Relaxed structures: Cu

In pure Cu, a fraction x of the Cu atoms was replaced by Co. Every composition used one cell of 4 atoms, and the atoms and the lattice relaxed.

CoCu3 (Pm-3m), spin-polarized, relaxed in PBE (VASP):
{"group": "Pm-3m", "cell": {"a": 3.61}, "sites": [["Co", "1a", 0, 0, 0], ["Cu", "3c", 0, 0.5, 0.5]]}

CoCu (P4/mmm), spin-polarized, relaxed in PBE (VASP):
{"group": "P4/mmm", "cell": {"a": 2.463, "c": 3.786}, "sites": [["Co", "1a", 0, 0, 0], ["Cu", "1d", 0.5, 0.5, 0.5]]}

Co3Cu (Pm-3m), spin-polarized, relaxed in PBE (VASP):
{"group": "Pm-3m", "cell": {"a": 3.55}, "sites": [["Co", "3d", 0, 0, 0.5], ["Cu", "1b", 0.5, 0.5, 0.5]]}
